Relaxed structures: Ga8PAs4Sb3

In Ga8PAs4Sb3, every Ga atom was replaced by Al or In. Each began in the structure of Ga8PAs4Sb3, and the atoms and the lattice relaxed within its symmetry.

Ga8PAs4Sb3 (R3m), relaxed in PBEsol (VASP):
{"group": "R3m", "cell": {"a": 4.107, "c": 80.549}, "sites": [["As", "3a", 0, 0, 0.2197], ["As", "3a", 0, 0, 0.3449], ["As", "3a", 0, 0, 0.7183], ["As", "3a", 0, 0, 0.9715], ["Ga", "3a", 0, 0, 0.002], ["Ga", "3a", 0, 0, 0.1197], ["Ga", "3a", 0, 0, 0.2501], ["Ga", "3a", 0, 0, 0.3754], ["Ga", "3a", 0, 0, 0.4981], ["Ga", "3a", 0, 0, 0.6286], ["Ga", "3a", 0, 0, 0.7488], ["Ga", "3a", 0, 0, 0.8768], ["P", "3a", 0, 0, 0.0906], ["Sb", "3a", 0, 0, 0.4656], ["Sb", "3a", 0, 0, 0.5958], ["Sb", "3a", 0, 0, 0.8439]]}

Al8PAs4Sb3 (R3m), relaxed in PBEsol (VASP):
{"group": "R3m", "cell": {"a": 4.125, "c": 81.095}, "sites": [["Al", "3a", 0, 0, 0.123], ["Al", "3a", 0, 0, 0.2514], ["Al", "3a", 0, 0, 0.3711], ["Al", "3a", 0, 0, 0.5018], ["Al", "3a", 0, 0, 0.6247], ["Al", "3a", 0, 0, 0.7499], ["Al", "3a", 0, 0, 0.8806], ["Al", "3a", 0, 0, 0.9979], ["As", "3a", 0, 0, 0.0283], ["As", "3a", 0, 0, 0.2818], ["As", "3a", 0, 0, 0.6551], ["As", "3a", 0, 0, 0.7803], ["P", "3a", 0, 0, 0.9098], ["Sb", "3a", 0, 0, 0.1558], ["Sb", "3a", 0, 0, 0.4039], ["Sb", "3a", 0, 0, 0.5345]]}

In8PAs4Sb3 (R3m), relaxed in r2SCAN (VASP):
{"group": "R3m", "cell": {"a": 4.421, "c": 86.816}, "sites": [["As", "3a", 0, 0, 0.2197], ["As", "3a", 0, 0, 0.3448], ["As", "3a", 0, 0, 0.7182], ["As", "3a", 0, 0, 0.9714], ["In", "3a", 0, 0, 0.0019], ["In", "3a", 0, 0, 0.12], ["In", "3a", 0, 0, 0.2501], ["In", "3a", 0, 0, 0.3753], ["In", "3a", 0, 0, 0.4983], ["In", "3a", 0, 0, 0.6284], ["In", "3a", 0, 0, 0.7488], ["In", "3a", 0, 0, 0.8767], ["P", "3a", 0, 0, 0.0906], ["Sb", "3a", 0, 0, 0.4659], ["Sb", "3a", 0, 0, 0.5958], ["Sb", "3a", 0, 0, 0.844]]}

In8PAs4Sb3 (R3m), relaxed in PBEsol (VASP):
{"group": "R3m", "cell": {"a": 4.402, "c": 86.409}, "sites": [["As", "3a", 0, 0, 0.2196], ["As", "3a", 0, 0, 0.3449], ["As", "3a", 0, 0, 0.7182], ["As", "3a", 0, 0, 0.9714], ["In", "3a", 0, 0, 0.002], ["In", "3a", 0, 0, 0.1199], ["In", "3a", 0, 0, 0.2501], ["In", "3a", 0, 0, 0.3754], ["In", "3a", 0, 0, 0.4982], ["In", "3a", 0, 0, 0.6285], ["In", "3a", 0, 0, 0.7488], ["In", "3a", 0, 0, 0.8768], ["P", "3a", 0, 0, 0.0905], ["Sb", "3a", 0, 0, 0.4658], ["Sb", "3a", 0, 0, 0.5958], ["Sb", "3a", 0, 0, 0.8441]]}

Al8PAs4Sb3 (R3m), held on the lattice of Ga8PAs4Sb3, relaxed in r2SCAN (VASP):
{"group": "R3m", "cell": {"a": 4.115, "c": 80.753}, "sites": [["Al", "3a", 0, 0, 0.0021], ["Al", "3a", 0, 0, 0.1195], ["Al", "3a", 0, 0, 0.2501], ["Al", "3a", 0, 0, 0.3753], ["Al", "3a", 0, 0, 0.4982], ["Al", "3a", 0, 0, 0.6289], ["Al", "3a", 0, 0, 0.7485], ["Al", "3a", 0, 0, 0.877], ["As", "3a", 0, 0, 0.2197], ["As", "3a", 0, 0, 0.3449], ["As", "3a", 0, 0, 0.7181], ["As", "3a", 0, 0, 0.9717], ["P", "3a", 0, 0, 0.0902], ["Sb", "3a", 0, 0, 0.4655], ["Sb", "3a", 0, 0, 0.5961], ["Sb", "3a", 0, 0, 0.8442]]}

Al8PAs4Sb3 (R3m), held on the lattice of Ga8PAs4Sb3, relaxed in PBEsol (VASP):
{"group": "R3m", "cell": {"a": 4.107, "c": 80.549}, "sites": [["Al", "3a", 0, 0, 0.123], ["Al", "3a", 0, 0, 0.2514], ["Al", "3a", 0, 0, 0.371], ["Al", "3a", 0, 0, 0.5018], ["Al", "3a", 0, 0, 0.6247], ["Al", "3a", 0, 0, 0.7499], ["Al", "3a", 0, 0, 0.8806], ["Al", "3a", 0, 0, 0.9979], ["As", "3a", 0, 0, 0.0283], ["As", "3a", 0, 0, 0.2819], ["As", "3a", 0, 0, 0.6551], ["As", "3a", 0, 0, 0.7803], ["P", "3a", 0, 0, 0.9099], ["Sb", "3a", 0, 0, 0.1558], ["Sb", "3a", 0, 0, 0.4038], ["Sb", "3a", 0, 0, 0.5345]]}
